Relaxed structures: AuCuSn2

In AuCuSn2, one Sn atom in 24 (site 4 of 8) was replaced by As or In. All runs used one cell of 48 atoms, in which the atoms and the lattice relaxed.

AuCuSn2 (P3m1), relaxed in r2SCAN:
{"group": "P3m1", "cell": {"a": 4.255, "c": 21.114}, "sites": [["Au", "1a", 0, 0, 0.1173], ["Au", "1a", 0, 0, 0.2533], ["Au", "1a", 0, 0, 0.5024], ["Au", "1a", 0, 0, 0.752], ["Cu", "1a", 0, 0, 0.3777], ["Cu", "1a", 0, 0, 0.6272], ["Cu", "1a", 0, 0, 0.8772], ["Cu", "1a", 0, 0, 0.9928], ["Sn", "1b", "1/3", "2/3", 0.0495], ["Sn", "1b", "1/3", "2/3", 0.3207], ["Sn", "1b", "1/3", "2/3", 0.57], ["Sn", "1b", "1/3", "2/3", 0.8204], ["Sn", "1c", "2/3", "1/3", 0.1852], ["Sn", "1c", "2/3", "1/3", 0.4347], ["Sn", "1c", "2/3", "1/3", 0.6844], ["Sn", "1c", "2/3", "1/3", 0.9351]]}

AuCuSn2 (P3m1), relaxed in PBEsol:
{"group": "P3m1", "cell": {"a": 4.234, "c": 20.955}, "sites": [["Au", "1a", 0, 0, 0.248], ["Au", "1a", 0, 0, 0.4976], ["Au", "1a", 0, 0, 0.7468], ["Au", "1a", 0, 0, 0.8825], ["Cu", "1a", 0, 0, 0.007], ["Cu", "1a", 0, 0, 0.1228], ["Cu", "1a", 0, 0, 0.3728], ["Cu", "1a", 0, 0, 0.6224], ["Sn", "1b", "1/3", "2/3", 0.1797], ["Sn", "1b", "1/3", "2/3", 0.4303], ["Sn", "1b", "1/3", "2/3", 0.6795], ["Sn", "1b", "1/3", "2/3", 0.9503], ["Sn", "1c", "2/3", "1/3", 0.0649], ["Sn", "1c", "2/3", "1/3", 0.3153], ["Sn", "1c", "2/3", "1/3", 0.5651], ["Sn", "1c", "2/3", "1/3", 0.8148]]}

As substituting for Sn (site 4 of 8) in AuCuSn2 (P3m1), 1 in 24, relaxed in r2SCAN:
{"group": "P31m", "cell": {"a": 7.347, "c": 21.133}, "sites": [["As", "1a", 0, 0, 0.3212], ["Au", "3c", 0, 0.6654, 0.8829], ["Au", "3c", 0, 0.6676, 0.7465], ["Au", "3c", 0, 0.6684, 0.4967], ["Au", "3c", 0, 0.6708, 0.2483], ["Cu", "3c", 0, 0.6663, 0.1233], ["Cu", "3c", 0, 0.6663, 0.6218], ["Cu", "3c", 0, 0.6671, 0.0075], ["Cu", "3c", 0, 0.6814, 0.3713], ["Sn", "1a", 0, 0, 0.0659], ["Sn", "1a", 0, 0, 0.5646], ["Sn", "1a", 0, 0, 0.8157], ["Sn", "2b", "1/3", "2/3", 0.0653], ["Sn", "2b", "1/3", "2/3", 0.316], ["Sn", "2b", "1/3", "2/3", 0.5646], ["Sn", "2b", "1/3", "2/3", 0.8146], ["Sn", "3c", 0, 0.3328, 0.9508], ["Sn", "3c", 0, 0.3334, 0.6791], ["Sn", "3c", 0, 0.335, 0.1807], ["Sn", "3c", 0, 0.3378, 0.4282]]}

As substituting for Sn (site 4 of 8) in AuCuSn2 (P3m1), 1 in 24, relaxed in PBEsol:
{"group": "P31m", "cell": {"a": 7.311, "c": 20.965}, "sites": [["As", "1a", 0, 0, 0.3194], ["Au", "3c", 0, 0.6656, 0.8827], ["Au", "3c", 0, 0.6675, 0.7466], ["Au", "3c", 0, 0.6683, 0.4967], ["Au", "3c", 0, 0.6735, 0.2486], ["Cu", "3c", 0, 0.6665, 0.6219], ["Cu", "3c", 0, 0.6669, 0.1234], ["Cu", "3c", 0, 0.6671, 0.0075], ["Cu", "3c", 0, 0.6808, 0.3715], ["Sn", "1a", 0, 0, 0.066], ["Sn", "1a", 0, 0, 0.5643], ["Sn", "1a", 0, 0, 0.8157], ["Sn", "2b", "1/3", "2/3", 0.0653], ["Sn", "2b", "1/3", "2/3", 0.3153], ["Sn", "2b", "1/3", "2/3", 0.5644], ["Sn", "2b", "1/3", "2/3", 0.8146], ["Sn", "3c", 0, 0.3329, 0.9506], ["Sn", "3c", 0, 0.3334, 0.6793], ["Sn", "3c", 0, 0.3364, 0.1811], ["Sn", "3c", 0, 0.3377, 0.4285]]}

In substituting for Sn (site 4 of 8) in AuCuSn2 (P3m1), 1 in 24, relaxed in r2SCAN:
{"group": "P31m", "cell": {"a": 7.364, "c": 21.119}, "sites": [["Au", "3c", 0, 0.665, 0.4974], ["Au", "3c", 0, 0.6662, 0.2482], ["Au", "3c", 0, 0.6662, 0.7466], ["Au", "3c", 0, 0.6668, 0.8827], ["Cu", "3c", 0, 0.6644, 0.3729], ["Cu", "3c", 0, 0.6654, 0.123], ["Cu", "3c", 0, 0.6666, 0.0072], ["Cu", "3c", 0, 0.6669, 0.6223], ["In", "1a", 0, 0, 0.3156], ["Sn", "1a", 0, 0, 0.0653], ["Sn", "1a", 0, 0, 0.565], ["Sn", "1a", 0, 0, 0.8147], ["Sn", "2b", "1/3", "2/3", 0.0651], ["Sn", "2b", "1/3", "2/3", 0.3155], ["Sn", "2b", "1/3", "2/3", 0.5655], ["Sn", "2b", "1/3", "2/3", 0.815], ["Sn", "3c", 0, 0.3312, 0.4291], ["Sn", "3c", 0, 0.3318, 0.1801], ["Sn", "3c", 0, 0.3333, 0.6791], ["Sn", "3c", 0, 0.3333, 0.9505]]}

In substituting for Sn (site 4 of 8) in AuCuSn2 (P3m1), 1 in 24, relaxed in PBEsol:
{"group": "P31m", "cell": {"a": 7.326, "c": 20.964}, "sites": [["Au", "3c", 0, 0.6651, 0.4975], ["Au", "3c", 0, 0.6662, 0.2482], ["Au", "3c", 0, 0.6663, 0.7468], ["Au", "3c", 0, 0.6667, 0.8825], ["Cu", "3c", 0, 0.6646, 0.3729], ["Cu", "3c", 0, 0.6653, 0.123], ["Cu", "3c", 0, 0.6667, 0.0071], ["Cu", "3c", 0, 0.667, 0.6224], ["In", "1a", 0, 0, 0.3156], ["Sn", "1a", 0, 0, 0.0653], ["Sn", "1a", 0, 0, 0.5647], ["Sn", "1a", 0, 0, 0.8148], ["Sn", "2b", "1/3", "2/3", 0.0651], ["Sn", "2b", "1/3", "2/3", 0.3153], ["Sn", "2b", "1/3", "2/3", 0.5654], ["Sn", "2b", "1/3", "2/3", 0.8149], ["Sn", "3c", 0, 0.3314, 0.4292], ["Sn", "3c", 0, 0.3317, 0.1801], ["Sn", "3c", 0, 0.3333, 0.9504], ["Sn", "3c", 0, 0.3333, 0.6794]]}
